Relaxed structures: Al6C3N2

The amount of Cu in Al6C3N2 was varied, by putting it in place of one Al atom (next to 3 C) in cells of 44 and 11 atoms. In each cell the atoms and the lattice relaxed.

Al6C3N2 (R-3m), relaxed in BLYP+U (VASP):
{"group": "R-3m", "cell": {"a": 3.296, "c": 40.851}, "sites": [["Al", "6c", 0, 0, 0.0873], ["Al", "6c", 0, 0, 0.1896], ["Al", "6c", 0, 0, 0.3087], ["C", "3a", 0, 0, 0], ["C", "6c", 0, 0, 0.1348], ["N", "6c", 0, 0, 0.2638]]}

Al6C3N2 (R-3m), relaxed in vdW-DF3-opt1 (Quantum ESPRESSO):
{"group": "R-3m", "cell": {"a": 3.262, "c": 40.404}, "sites": [["Al", "6c", 0, 0, 0.0871], ["Al", "6c", 0, 0, 0.1894], ["Al", "6c", 0, 0, 0.3088], ["C", "3a", 0, 0, 0], ["C", "6c", 0, 0, 0.1349], ["N", "6c", 0, 0, 0.2635]]}

Al6C3N2 (R-3m), relaxed in r2SCAN+D3(BJ)-ATM (our DFT code):
{"group": "R-3m", "cell": {"a": 3.249, "c": 40.162}, "sites": [["Al", "6c", 0, 0, 0.0873], ["Al", "6c", 0, 0, 0.1893], ["Al", "6c", 0, 0, 0.3087], ["C", "3a", 0, 0, 0], ["C", "6c", 0, 0, 0.1349], ["N", "6c", 0, 0, 0.2636]]}

Cu substituting for Al (next to 3 C) in Al6C3N2 (R-3m), 4.17% Cu, spin-polarized, relaxed in r2SCAN (our DFT code):
{"group": "R3m", "cell": {"a": 6.487, "c": 40.547}, "sites": [["Al", "3a", 0, 0, 0.0851], ["Al", "3a", 0, 0, 0.3091], ["Al", "3a", 0, 0, 0.6917], ["Al", "3a", 0, 0, 0.809], ["Al", "3a", 0, 0, 0.9134], ["Al", "9b", 0.0007, 0.5003, 0.9135], ["Al", "9b", 0.0021, 0.5011, 0.0873], ["Al", "9b", 0.0087, 0.5043, 0.8109], ["Al", "9b", 0.1668, 0.3335, 0.6424], ["Al", "9b", 0.1673, 0.3347, 0.0244], ["Al", "9b", 0.1693, 0.3387, 0.5215], ["C", "3a", 0, 0, 0.0003], ["C", "3a", 0, 0, 0.1315], ["C", "3a", 0, 0, 0.8659], ["C", "9b", 0.0017, 0.5009, 0.1351], ["C", "9b", 0.167, 0.334, 0.3334], ["C", "9b", 0.1686, 0.3371, 0.1991], ["Cu", "3a", 0, 0, 0.1905], ["N", "3a", 0, 0, 0.2644], ["N", "3a", 0, 0, 0.7366], ["N", "9b", 0.1669, 0.3339, 0.5975], ["N", "9b", 0.1682, 0.3365, 0.0691]]}

Cu substituting for Al (next to 3 C) in Al6C3N2 (R-3m), 4.17% Cu, spin-polarized, relaxed in PBEsol (our DFT code) (doubtful):
{"group": "R3m", "cell": {"a": 6.489, "c": 40.576}, "sites": [["Al", "3a", 0, 0, 0.0864], ["Al", "3a", 0, 0, 0.191], ["Al", "3a", 0, 0, 0.3084], ["Al", "3a", 0, 0, 0.6908], ["Al", "3a", 0, 0, 0.915], ["Al", "9b", 0, 0.5, 0.6909], ["Al", "9b", 0.0015, 0.5007, 0.3089], ["Al", "9b", 0.0051, 0.5025, 0.8117], ["Al", "9b", 0.1673, 0.3345, 0.4196], ["Al", "9b", 0.1676, 0.3352, 0.2462], ["Al", "9b", 0.1704, 0.3408, 0.5226], ["C", "3a", 0, 0, 0.1341], ["C", "3a", 0, 0, 0.8683], ["C", "3a", 0, 0, 0.9996], ["C", "9b", 0.0006, 0.5003, 0.1343], ["C", "9b", 0.0007, 0.5004, 0.9999], ["C", "9b", 0.1675, 0.3351, 0.1982], ["Cu", "3a", 0, 0, 0.811], ["N", "3a", 0, 0, 0.2631], ["N", "3a", 0, 0, 0.7357], ["N", "9b", 0.0004, 0.5002, 0.736], ["N", "9b", 0.0031, 0.5015, 0.264]]}

Cu substituting for Al (next to 3 C) in Al6C3N2 (R-3m), 4.17% Cu, spin-polarized, relaxed in r2SCAN+D3(BJ)-ATM (our DFT code):
{"group": "R3m", "cell": {"a": 6.471, "c": 40.449}, "sites": [["Al", "3a", 0, 0, 0.0851], ["Al", "3a", 0, 0, 0.3091], ["Al", "3a", 0, 0, 0.6917], ["Al", "3a", 0, 0, 0.809], ["Al", "3a", 0, 0, 0.9134], ["Al", "9b", 0.0007, 0.5004, 0.9135], ["Al", "9b", 0.0021, 0.501, 0.0872], ["Al", "9b", 0.0086, 0.5043, 0.8109], ["Al", "9b", 0.1668, 0.3337, 0.6424], ["Al", "9b", 0.1672, 0.3345, 0.0244], ["Al", "9b", 0.1693, 0.3386, 0.5215], ["C", "3a", 0, 0, 0.0003], ["C", "3a", 0, 0, 0.1315], ["C", "3a", 0, 0, 0.8659], ["C", "9b", 0.0018, 0.5009, 0.1351], ["C", "9b", 0.167, 0.334, 0.3334], ["C", "9b", 0.1685, 0.3371, 0.1991], ["Cu", "3a", 0, 0, 0.1904], ["N", "3a", 0, 0, 0.2643], ["N", "3a", 0, 0, 0.7367], ["N", "9b", 0.1669, 0.3339, 0.5975], ["N", "9b", 0.1682, 0.3365, 0.0691]]}

Cu substituting for Al (next to 3 C) in Al6C3N2 (R-3m), 16.7% Cu, relaxed in r2SCAN (our DFT code):
11
Lattice="-3.1918 0 0 -1.5959 -2.7642 0 1.5959 0.9214 13.8527" pbc="T T T"
C 0 0 0.016
Al -3.192 -1.843 1.02
N -3.192 -1.843 2.83
Al 0 0 3.557
C 0 0 5.482
Al -3.192 -1.843 5.946
Cu 0 0 7.745
C -3.192 -1.843 8.39
Al -3.192 -1.843 10.345
N 0 0 11.058
Al 0 0 12.874

Cu substituting for Al (next to 3 C) in Al6C3N2 (R-3m), 16.7% Cu, relaxed in PBEsol (our DFT code):
11
Lattice="-3.1898 0 0 -1.5949 -2.7624 0 1.5949 0.9208 13.8602" pbc="T T T"
C 0 0 0.004
Al -3.19 -1.842 1.011
N -3.19 -1.842 2.83
Al 0 0 3.549
C 0 0 5.482
Al -3.19 -1.842 6.026
Cu 0 0 7.798
C -3.19 -1.842 8.367
Al -3.19 -1.842 10.329
N 0 0 11.041
Al 0 0 12.864

Cu substituting for Al (next to 3 C) in Al6C3N2 (R-3m), 16.7% Cu, relaxed in BLYP+U (VASP):
11
Lattice="-3.2323 0 0 -1.6161 -2.7992 0 1.6161 0.9331 14.1293" pbc="T T T"
C 0 0 0.016
Al -3.232 -1.866 1.032
N -3.232 -1.866 2.863
Al 0 0 3.602
C 0 0 5.551
Al -3.232 -1.866 6.018
Cu 0 0 7.945
C -3.232 -1.866 8.602
Al -3.232 -1.866 10.578
N 0 0 11.302
Al 0 0 13.139

Cu substituting for Al (next to 3 C) in Al6C3N2 (R-3m), 16.7% Cu, relaxed in vdW-DF3-opt1 (Quantum ESPRESSO):
11
Lattice="-3.1935 0 0 -1.5968 -2.7657 0 1.5968 0.9219 13.9058" pbc="T T T"
C 0 0 0.004
Al -3.194 -1.844 1.012
N -3.194 -1.844 2.834
Al 0 0 3.557
C 0 0 5.492
Al -3.194 -1.844 6.036
Cu 0 0 7.826
C -3.194 -1.844 8.408
Al -3.194 -1.844 10.369
N 0 0 11.082
Al 0 0 12.909

Cu substituting for Al (next to 3 C) in Al6C3N2 (R-3m), 16.7% Cu, relaxed in r2SCAN+D3(BJ)-ATM (our DFT code):
11
Lattice="-3.1842 0 0 -1.5921 -2.7576 0 1.5921 0.9192 13.8169" pbc="T T T"
C 0 0 0.016
Al -3.184 -1.838 1.017
N -3.184 -1.838 2.825
Al 0 0 3.549
C 0 0 5.469
Al -3.184 -1.838 5.935
Cu 0 0 7.722
C -3.184 -1.838 8.367
Al -3.184 -1.838 10.317
N 0 0 11.028
Al 0 0 12.84

Cu substituting for Al (next to 3 C) in Al6C3N2 (R-3m), 16.7% Cu, relaxed in HSE06 (our DFT code):
11
Lattice="-3.1842 0 0 -1.5921 -2.7576 0 1.5921 0.9192 13.9135" pbc="T T T"
C 0 0 0.029
Al -3.184 -1.838 1.035
N -3.184 -1.838 2.84
Al 0 0 3.571
C 0 0 5.49
Al -3.184 -1.838 5.898
Cu 0 0 7.738
C -3.184 -1.838 8.463
Al -3.184 -1.838 10.422
N 0 0 11.135
Al 0 0 12.947
